Relaxed structures: CsRbZn2As2

In CsRbZn2As2, every As atom was replaced by Sb or Bi. Each began in the structure of CsRbZn2As2, and the atoms and the lattice relaxed within its symmetry.

CsRbZn2As2 (P-3m1), relaxed in PBEsol (VASP):
{"group": "P-3m1", "cell": {"a": 4.224, "c": 11.194}, "sites": [["As", "2d", "1/3", "2/3", 0.7419], ["Cs", "1a", 0, 0, 0], ["Rb", "1b", 0, 0, 0.5], ["Zn", "2d", "1/3", "2/3", 0.2588]]}

CsRbZn2As2 (P-3m1), relaxed in PBEsol+D3(BJ) (GPAW):
{"group": "P-3m1", "cell": {"a": 4.174, "c": 10.897}, "sites": [["As", "2d", "1/3", "2/3", 0.741], ["Cs", "1a", 0, 0, 0], ["Rb", "1b", 0, 0, 0.5], ["Zn", "2d", "1/3", "2/3", 0.2598]]}

CsRbZn2Sb2 (P-3m1), relaxed in PBEsol (VASP):
{"group": "P-3m1", "cell": {"a": 4.529, "c": 11.49}, "sites": [["Cs", "1a", 0, 0, 0], ["Rb", "1b", 0, 0, 0.5], ["Sb", "2d", "1/3", "2/3", 0.742], ["Zn", "2d", "1/3", "2/3", 0.2597]]}

CsRbZn2Sb2 (P-3m1), relaxed in PBEsol+D3(BJ) (GPAW):
{"group": "P-3m1", "cell": {"a": 4.469, "c": 11.113}, "sites": [["Cs", "1a", 0, 0, 0], ["Rb", "1b", 0, 0, 0.5], ["Sb", "2d", "1/3", "2/3", 0.7409], ["Zn", "2d", "1/3", "2/3", 0.2611]]}

CsRbZn2Bi2 (P-3m1), relaxed in PBEsol (VASP):
{"group": "P-3m1", "cell": {"a": 4.683, "c": 11.583}, "sites": [["Bi", "2d", "1/3", "2/3", 0.7423], ["Cs", "1a", 0, 0, 0], ["Rb", "1b", 0, 0, 0.5], ["Zn", "2d", "1/3", "2/3", 0.261]]}

CsRbZn2Bi2 (P-3m1), relaxed in PBEsol+D3(BJ) (GPAW):
{"group": "P-3m1", "cell": {"a": 4.621, "c": 11.142}, "sites": [["Bi", "2d", "1/3", "2/3", 0.7413], ["Cs", "1a", 0, 0, 0], ["Rb", "1b", 0, 0, 0.5], ["Zn", "2d", "1/3", "2/3", 0.2627]]}

CsRbZn2Sb2 (P-3m1), held on the lattice of CsRbZn2As2, relaxed in r2SCAN (VASP):
{"group": "P-3m1", "cell": {"a": 4.241, "c": 11.385}, "sites": [["Cs", "1a", 0, 0, 0], ["Rb", "1b", 0, 0, 0.5], ["Sb", "2d", "1/3", "2/3", 0.7409], ["Zn", "2d", "1/3", "2/3", 0.2615]]}

CsRbZn2Sb2 (P-3m1), held on the lattice of CsRbZn2As2, relaxed in PBEsol (VASP):
{"group": "P-3m1", "cell": {"a": 4.224, "c": 11.193}, "sites": [["Cs", "1a", 0, 0, 0], ["Rb", "1b", 0, 0, 0.5], ["Sb", "2d", "1/3", "2/3", 0.742], ["Zn", "2d", "1/3", "2/3", 0.2603]]}

CsRbZn2Sb2 (P-3m1), held on the lattice of CsRbZn2As2, relaxed in PBEsol+D3(BJ) (GPAW):
{"group": "P-3m1", "cell": {"a": 4.174, "c": 10.897}, "sites": [["Cs", "1a", 0, 0, 0], ["Rb", "1b", 0, 0, 0.5], ["Sb", "2d", "1/3", "2/3", 0.742], ["Zn", "2d", "1/3", "2/3", 0.2635]]}
